Relaxed structures: In2Ga3Al3N8

Biaxial strain was applied to In2Ga3Al3N8 in the (001) plane. Positive strain is tensile. Indices refer to the conventional cell of the ordered crystal (Pm). On the hexagonal axes of the simpler crystal in which Al and Ga aren't told apart, (001) is of the type {0001}. The atoms and the rest of the lattice relaxed, so that the only stress is the imposed one.

In2Ga3Al3N8 (Pm), -0.5% biaxial strain in the (001) plane, relaxed in PBEsol (VASP):
{"group": "Pm", "cell": {"a": 5.572, "b": 3.218, "c": 10.631, "beta": 90.01}, "sites": [["Al", "1a", 0.3336, 0, 0.2601], ["Al", "1a", 0.3338, 0, 0.7377], ["Al", "1b", 0.8329, 0.5, 0.2602], ["Ga", "1a", 0.0013, 0, 0.4963], ["Ga", "1b", 0.4988, 0.5, 0.4972], ["Ga", "1b", 0.8336, 0.5, 0.7376], ["In", "1a", 0.0002, 0, 0.9989], ["In", "1b", 0.4993, 0.5, 0.9974], ["N", "1a", 0.0003, 0, 0.3131], ["N", "1a", 0.0069, 0, 0.795], ["N", "1a", 0.3334, 0, 0.5595], ["N", "1a", 0.3341, 0, 0.0846], ["N", "1b", 0.4933, 0.5, 0.7927], ["N", "1b", 0.4995, 0.5, 0.3139], ["N", "1b", 0.8322, 0.5, 0.0844], ["N", "1b", 0.8335, 0.5, 0.5551]]}

In2Ga3Al3N8 (Pm), -1% biaxial strain in the (001) plane, relaxed in PBEsol (VASP):
{"group": "Pm", "cell": {"a": 5.544, "b": 3.201, "c": 10.66, "beta": 90.02}, "sites": [["Al", "1a", 0.3336, 0, 0.2598], ["Al", "1a", 0.3338, 0, 0.7375], ["Al", "1b", 0.8329, 0.5, 0.26], ["Ga", "1a", 0.0013, 0, 0.496], ["Ga", "1b", 0.4988, 0.5, 0.4969], ["Ga", "1b", 0.8337, 0.5, 0.7373], ["In", "1a", 0.0001, 0, 0.9983], ["In", "1b", 0.4992, 0.5, 0.9968], ["N", "1a", 0.0003, 0, 0.3134], ["N", "1a", 0.0069, 0, 0.7952], ["N", "1a", 0.3334, 0, 0.5598], ["N", "1a", 0.3341, 0, 0.085], ["N", "1b", 0.4934, 0.5, 0.7929], ["N", "1b", 0.4995, 0.5, 0.3143], ["N", "1b", 0.8321, 0.5, 0.0848], ["N", "1b", 0.8335, 0.5, 0.5554]]}

In2Ga3Al3N8 (Pm), -1.5% biaxial strain in the (001) plane, relaxed in PBEsol (VASP):
{"group": "Pm", "cell": {"a": 5.516, "b": 3.185, "c": 10.688, "beta": 90.02}, "sites": [["Al", "1a", 0.3336, 0, 0.2596], ["Al", "1a", 0.3339, 0, 0.7372], ["Al", "1b", 0.8328, 0.5, 0.2598], ["Ga", "1a", 0.0014, 0, 0.4957], ["Ga", "1b", 0.4988, 0.5, 0.4967], ["Ga", "1b", 0.8337, 0.5, 0.7369], ["In", "1a", 0, 0, 0.9978], ["In", "1b", 0.4991, 0.5, 0.9962], ["N", "1a", 0.0003, 0, 0.3138], ["N", "1a", 0.007, 0, 0.7955], ["N", "1a", 0.3334, 0, 0.5602], ["N", "1a", 0.3341, 0, 0.0855], ["N", "1b", 0.4936, 0.5, 0.7931], ["N", "1b", 0.4994, 0.5, 0.3146], ["N", "1b", 0.832, 0.5, 0.0853], ["N", "1b", 0.8335, 0.5, 0.5557]]}

In2Ga3Al3N8 (Pm), -1.5% biaxial strain in the (001) plane, other dimensions held, relaxed in PBEsol (VASP):
{"group": "Pm", "cell": {"a": 5.516, "b": 3.185, "c": 10.603, "beta": 90.01}, "sites": [["Al", "1a", 0.3336, 0, 0.26], ["Al", "1a", 0.3338, 0, 0.7375], ["Al", "1b", 0.8328, 0.5, 0.2602], ["Ga", "1a", 0.0013, 0, 0.4961], ["Ga", "1b", 0.4988, 0.5, 0.497], ["Ga", "1b", 0.8336, 0.5, 0.7373], ["In", "1a", 0.0002, 0, 0.9981], ["In", "1b", 0.4992, 0.5, 0.9964], ["N", "1a", 0.0003, 0, 0.3135], ["N", "1a", 0.0069, 0, 0.7951], ["N", "1a", 0.3334, 0, 0.5598], ["N", "1a", 0.3342, 0, 0.0852], ["N", "1b", 0.4934, 0.5, 0.7928], ["N", "1b", 0.4995, 0.5, 0.3143], ["N", "1b", 0.8321, 0.5, 0.085], ["N", "1b", 0.8335, 0.5, 0.5553]]}
